Relaxed structures: ZrRu

Biaxial strain was applied to ZrRu in the (001) plane. Positive strain is tensile. The atoms and the rest of the lattice relaxed, so that the only stress is the imposed one.

ZrRu (Pm-3m), -3% biaxial strain in the (001) plane, relaxed in PBEsol (our DFT code):
{"group": "P4/mmm", "cell": {"a": 3.135, "c": 3.309}, "sites": [["Ru", "1a", 0, 0, 0], ["Zr", "1d", 0.5, 0.5, 0.5]]}

ZrRu (Pm-3m), -3% biaxial strain in the (001) plane, relaxed in PBE (VASP):
{"group": "P4/mmm", "cell": {"a": 3.172, "c": 3.345}, "sites": [["Ru", "1a", 0, 0, 0], ["Zr", "1d", 0.5, 0.5, 0.5]]}

ZrRu (Pm-3m), -3% biaxial strain in the (001) plane, relaxed in r2SCAN (our DFT code):
{"group": "P4/mmm", "cell": {"a": 3.162, "c": 3.33}, "sites": [["Ru", "1a", 0, 0, 0], ["Zr", "1d", 0.5, 0.5, 0.5]]}

ZrRu (Pm-3m), -3% biaxial strain in the (001) plane, relaxed in WC (SIESTA):
{"group": "P4/mmm", "cell": {"a": 3.144, "c": 3.325}, "sites": [["Ru", "1a", 0, 0, 0], ["Zr", "1d", 0.5, 0.5, 0.5]]}

ZrRu (Pm-3m), -1.5% biaxial strain in the (001) plane, relaxed in PBEsol (our DFT code):
{"group": "P4/mmm", "cell": {"a": 3.183, "c": 3.271}, "sites": [["Ru", "1a", 0, 0, 0], ["Zr", "1d", 0.5, 0.5, 0.5]]}

ZrRu (Pm-3m), -1.5% biaxial strain in the (001) plane, relaxed in PBE (VASP):
{"group": "P4/mmm", "cell": {"a": 3.221, "c": 3.308}, "sites": [["Ru", "1a", 0, 0, 0], ["Zr", "1d", 0.5, 0.5, 0.5]]}

ZrRu (Pm-3m), -1.5% biaxial strain in the (001) plane, relaxed in r2SCAN (our DFT code):
{"group": "P4/mmm", "cell": {"a": 3.211, "c": 3.294}, "sites": [["Ru", "1a", 0, 0, 0], ["Zr", "1d", 0.5, 0.5, 0.5]]}

ZrRu (Pm-3m), -1.5% biaxial strain in the (001) plane, relaxed in WC (SIESTA):
{"group": "P4/mmm", "cell": {"a": 3.193, "c": 3.281}, "sites": [["Ru", "1a", 0, 0, 0], ["Zr", "1d", 0.5, 0.5, 0.5]]}

ZrRu (Pm-3m), +1.5% biaxial strain in the (001) plane, relaxed in PBEsol (our DFT code):
{"group": "P4/mmm", "cell": {"a": 3.28, "c": 3.197}, "sites": [["Ru", "1a", 0, 0, 0], ["Zr", "1d", 0.5, 0.5, 0.5]]}

ZrRu (Pm-3m), +1.5% biaxial strain in the (001) plane, relaxed in PBE (VASP):
{"group": "P4/mmm", "cell": {"a": 3.319, "c": 3.236}, "sites": [["Ru", "1a", 0, 0, 0], ["Zr", "1d", 0.5, 0.5, 0.5]]}

ZrRu (Pm-3m), +1.5% biaxial strain in the (001) plane, relaxed in r2SCAN (our DFT code):
{"group": "P4/mmm", "cell": {"a": 3.308, "c": 3.23}, "sites": [["Ru", "1a", 0, 0, 0], ["Zr", "1d", 0.5, 0.5, 0.5]]}

ZrRu (Pm-3m), +1.5% biaxial strain in the (001) plane, relaxed in WC (SIESTA):
{"group": "P4/mmm", "cell": {"a": 3.29, "c": 3.209}, "sites": [["Ru", "1a", 0, 0, 0], ["Zr", "1d", 0.5, 0.5, 0.5]]}

ZrRu (Pm-3m), +3% biaxial strain in the (001) plane, relaxed in PBEsol (our DFT code):
{"group": "P4/mmm", "cell": {"a": 3.329, "c": 3.17}, "sites": [["Ru", "1a", 0, 0, 0], ["Zr", "1d", 0.5, 0.5, 0.5]]}

ZrRu (Pm-3m), +3% biaxial strain in the (001) plane, relaxed in PBE (VASP):
{"group": "P4/mmm", "cell": {"a": 3.368, "c": 3.209}, "sites": [["Ru", "1a", 0, 0, 0], ["Zr", "1d", 0.5, 0.5, 0.5]]}

ZrRu (Pm-3m), +3% biaxial strain in the (001) plane, relaxed in r2SCAN (our DFT code):
{"group": "P4/mmm", "cell": {"a": 3.357, "c": 3.206}, "sites": [["Ru", "1a", 0, 0, 0], ["Zr", "1d", 0.5, 0.5, 0.5]]}

ZrRu (Pm-3m), +3% biaxial strain in the (001) plane, relaxed in WC (SIESTA):
{"group": "P4/mmm", "cell": {"a": 3.339, "c": 3.179}, "sites": [["Ru", "1a", 0, 0, 0], ["Zr", "1d", 0.5, 0.5, 0.5]]}

ZrRu (Pm-3m), +3% biaxial strain in the (001) plane, other dimensions held, relaxed in PBEsol (our DFT code):
{"group": "P4/mmm", "cell": {"a": 3.329, "c": 3.232}, "sites": [["Ru", "1a", 0, 0, 0], ["Zr", "1d", 0.5, 0.5, 0.5]]}

ZrRu (Pm-3m), +3% biaxial strain in the (001) plane, other dimensions held, relaxed in PBE (VASP):
{"group": "P4/mmm", "cell": {"a": 3.368, "c": 3.27}, "sites": [["Ru", "1a", 0, 0, 0], ["Zr", "1d", 0.5, 0.5, 0.5]]}

ZrRu (Pm-3m), +3% biaxial strain in the (001) plane, other dimensions held, relaxed in r2SCAN (our DFT code):
{"group": "P4/mmm", "cell": {"a": 3.357, "c": 3.26}, "sites": [["Ru", "1a", 0, 0, 0], ["Zr", "1d", 0.5, 0.5, 0.5]]}

ZrRu (Pm-3m), +3% biaxial strain in the (001) plane, other dimensions held, relaxed in WC (SIESTA):
{"group": "P4/mmm", "cell": {"a": 3.339, "c": 3.241}, "sites": [["Ru", "1a", 0, 0, 0], ["Zr", "1d", 0.5, 0.5, 0.5]]}
